Relaxed structures: Zr4AgZn

One point defect at a time was put into Zr4AgZn: Zr vacancy (13-fold site); Zn-on-Zr antisite (13-fold site); Zn-on-Ag antisite. The perfect cell has 24 atoms. Its lattice was held, and the atoms relaxed.

Zr4AgZn (P4/mmm), relaxed in PBEsol:
{"group": "P4/mmm", "cell": {"a": 3.246, "c": 11.441}, "sites": [["Ag", "1a", 0, 0, 0], ["Zn", "1d", 0.5, 0.5, 0.5], ["Zr", "2g", 0, 0, 0.3496], ["Zr", "2h", 0.5, 0.5, 0.1676]]}

A neutral Zr vacancy (13-fold site) in Zr4AgZn (P4/mmm), 24-atom cell, relaxed in r2SCAN:
{"group": "I4mm", "cell": {"a": 6.556, "c": 23.252}, "sites": [["Ag", "2a", 0, 0, 0.0068], ["Ag", "2a", 0, 0, 0.4971], ["Ag", "4b", 0, 0.5, 0.0014], ["Zn", "8c", 0.2138, 0.2138, 0.2428], ["Zr", "2a", 0, 0, 0.3329], ["Zr", "2a", 0, 0, 0.68], ["Zr", "2a", 0, 0, 0.8207], ["Zr", "4b", 0, 0.5, 0.1761], ["Zr", "4b", 0, 0.5, 0.3236], ["Zr", "8c", 0.244, 0.244, 0.9166], ["Zr", "8c", 0.2457, 0.2457, 0.587]]}

A neutral Zr vacancy (13-fold site) in Zr4AgZn (P4/mmm), 24-atom cell, relaxed in PBEsol:
{"group": "I4mm", "cell": {"a": 6.493, "c": 22.882}, "sites": [["Ag", "2a", 0, 0, 0.0071], ["Ag", "2a", 0, 0, 0.4972], ["Ag", "4b", 0, 0.5, 0.0017], ["Zn", "8c", 0.2129, 0.2129, 0.2423], ["Zr", "2a", 0, 0, 0.3335], ["Zr", "2a", 0, 0, 0.6809], ["Zr", "2a", 0, 0, 0.8198], ["Zr", "4b", 0, 0.5, 0.1759], ["Zr", "4b", 0, 0.5, 0.3232], ["Zr", "8c", 0.2435, 0.2435, 0.9168], ["Zr", "8c", 0.2461, 0.2461, 0.5872]]}

A neutral Zn-on-Zr antisite (13-fold site) in Zr4AgZn (P4/mmm), 24-atom cell, relaxed in r2SCAN:
{"group": "I4mm", "cell": {"a": 6.556, "c": 23.252}, "sites": [["Ag", "2a", 0, 0, 0.0047], ["Ag", "2a", 0, 0, 0.4976], ["Ag", "4b", 0, 0.5, 0.0016], ["Zn", "2a", 0, 0, 0.1645], ["Zn", "8c", 0.218, 0.218, 0.2448], ["Zr", "2a", 0, 0, 0.3318], ["Zr", "2a", 0, 0, 0.6793], ["Zr", "2a", 0, 0, 0.8199], ["Zr", "4b", 0, 0.5, 0.1764], ["Zr", "4b", 0, 0.5, 0.325], ["Zr", "8c", 0.2451, 0.2451, 0.917], ["Zr", "8c", 0.2478, 0.2478, 0.5871]]}

A neutral Zn-on-Zr antisite (13-fold site) in Zr4AgZn (P4/mmm), 24-atom cell, relaxed in PBEsol:
{"group": "I4mm", "cell": {"a": 6.493, "c": 22.882}, "sites": [["Ag", "2a", 0, 0, 0.0054], ["Ag", "2a", 0, 0, 0.4965], ["Ag", "4b", 0, 0.5, 0.0017], ["Zn", "2a", 0, 0, 0.1641], ["Zn", "8c", 0.2178, 0.2178, 0.245], ["Zr", "2a", 0, 0, 0.3329], ["Zr", "2a", 0, 0, 0.6802], ["Zr", "2a", 0, 0, 0.8188], ["Zr", "4b", 0, 0.5, 0.1763], ["Zr", "4b", 0, 0.5, 0.3249], ["Zr", "8c", 0.2439, 0.2439, 0.9173], ["Zr", "8c", 0.2469, 0.2469, 0.5868]]}

A neutral Zn-on-Ag antisite in Zr4AgZn (P4/mmm), 24-atom cell, relaxed in r2SCAN:
{"group": "I4/mmm", "cell": {"a": 6.556, "c": 23.252}, "sites": [["Ag", "2b", 0, 0, 0.5], ["Ag", "4c", 0, 0.5, 0], ["Zn", "2a", 0, 0, 0], ["Zn", "8f", 0.25, 0.25, 0.25], ["Zr", "4e", 0, 0, 0.1747], ["Zr", "4e", 0, 0, 0.3263], ["Zr", "8g", 0, 0.5, 0.1741], ["Zr", "16m", 0.2483, 0.2483, 0.0827]]}

A neutral Zn-on-Ag antisite in Zr4AgZn (P4/mmm), 24-atom cell, relaxed in PBEsol:
{"group": "I4/mmm", "cell": {"a": 6.493, "c": 22.882}, "sites": [["Ag", "2b", 0, 0, 0.5], ["Ag", "4c", 0, 0.5, 0], ["Zn", "2a", 0, 0, 0], ["Zn", "8f", 0.25, 0.25, 0.25], ["Zr", "4e", 0, 0, 0.1749], ["Zr", "4e", 0, 0, 0.3261], ["Zr", "8g", 0, 0.5, 0.1743], ["Zr", "16m", 0.2482, 0.2482, 0.0827]]}
